Trigonal Li2ZnSi3 from first principles

The starting structure is that of Li2ZnGe3 (P3m1), with Ge replaced by Si.

Method
The geometry is from PBE (GPAW, 500 eV cutoff) under symmetry constraints. Values from the machine-learned potential MACE-MPA-0 follow a separate relaxation.

Computing times, on virtual CPUs of a shared server
Method | k-points | One run
PBE (GPAW) | 10×10×5 | 40 s on 2 CPUs
rSCAN (GPAW) | 10×10×5 | 1.7 min on 2 CPUs
MACE-MPA-0 | n/a | under 1 s on 1 CPU
One run is the wall time to compute the 6-atom cell from scratch, at fixed geometry with those k-points, plus any analysis of its bands, orbitals and charges, which differs between methods.

The density of states is a broadened average over interpolated bands, and can be 20% or more from the value at the Fermi level itself.

Structure
The crystal is trigonal (P3m1). Its primitive cell in JSON:
{"lattice_angstrom": [[4.0721, 0.0, 0.0], [-2.0361, 3.5266, 0.0], [0.0, 0.0, 6.5726]], "species": ["Li", "Li", "Si", "Si", "Si", "Zn"], "fractional": [[0.3333, 0.6667, 0.7098], [0.3333, 0.6667, 0.2844], [0.6667, 0.3333, 0.4472], [0.6667, 0.3333, 0.071], [0.0, 0.0, 0.9404], [0.0, 0.0, 0.5471]]}

Stability
At 0 K, MACE-MPA-0 finds no imaginary vibration in a supercell of 48 atoms.

Properties
Property | Method and value
Formation energy (eV/atom) | PBE gives −0.122, MACE-MPA-0 gives −0.106
Volume per atom (Å³) | PBE gives 15.73, MACE-MPA-0 gives 15.73
Bulk modulus (GPa) | MACE-MPA-0 gives 69
Density of states at E_F (states/eV per atom) | PBE gives 0.20

It has no band gap in PBE, and the states at the Fermi level are mainly Si p and Si s.